Computed properties of B3AlP3As (Pmm2)

This crystal was derived from Ga3AlP3As (Pmm2; itself made from GaP by substitution) by replacing Ga by B.

How was it computed?
Our DFT code relaxed the cell in HSE06, with our DFT code's soft PAW datasets, plane waves to 420 eV, Gaussian smearing of 0.1 eV. A copy was also relaxed with r2SCAN (our DFT code) and the machine-learned potential PET-OMat-S.

Computing times, on virtual CPUs of a shared AMD EPYC server
Method | k-points | One run
HSE06 (our DFT code) | 11×11×4 | 70 s on 4 CPUs
HSE06 (VASP) | 5×5×2 | not given
r2SCAN (our DFT code) | 12×12×4 | 90 s on 1 CPU
r2SCAN+D3(BJ)-ATM (our DFT code) | 12×12×4 | 62 s on 1 CPU
PET-OMat-S | n/a | under 1 s on 1 CPU
One run is the wall time to compute the 8-atom cell from scratch, at fixed geometry with those k-points, plus any analysis of its bands, orbitals and charges, which differs between methods. Semilocal runs correct the energies, forces and stresses of HSE06 (VASP) for a coarse k-mesh, and a single run's time leaves them out.

The formation energy's elemental references include orthorhombic P. The hardness isn't simulated, but is estimated as 0.151 times the shear modulus, by Teter's empirical rule. In tests on known covalent crystals, that was typically within 20% of the measured hardness, and at times 50% off. It leaves out the hardening of real samples by alloying, dopants and other defects.

Where are the atoms?
The crystal is orthorhombic (Pmm2). Its primitive cell in extended XYZ format, in Å:
8
Lattice="3.3573 0 0 0 3.3722 0 0 0 9.9059" pbc="T T T"
Al 1.679 1.686 2.405
P 1.679 0 6.342
P 1.679 0 0.851
P 0 1.686 8.556
B 0 0 9.661
B 1.679 1.686 7.449
B 0 0 5.25
As 0 1.686 4.062

What is known of its stability?
At 0 K, PBEsol in the program VASP finds no imaginary vibration at the zone centre.

What does the calculation predict?
Property | Method and value
Band gap (eV) | HSE06 gives 0.67, r2SCAN gives 0.24
Formation energy (eV/atom) | HSE06 gives −0.283, r2SCAN gives −0.283, PET-OMat-S gives −0.215
Volume per atom (Å³) | HSE06 gives 14.02, r2SCAN gives 14.13, PET-OMat-S gives 14.25
Bulk modulus (GPa) | PET-OMat-S gives 120
Vickers hardness estimate (GPa) | PET-OMat-S gives 12.9

In HSE06 the gap is indirect; the valence edge is mainly As p and P p; the conduction edge is mainly B s and P p.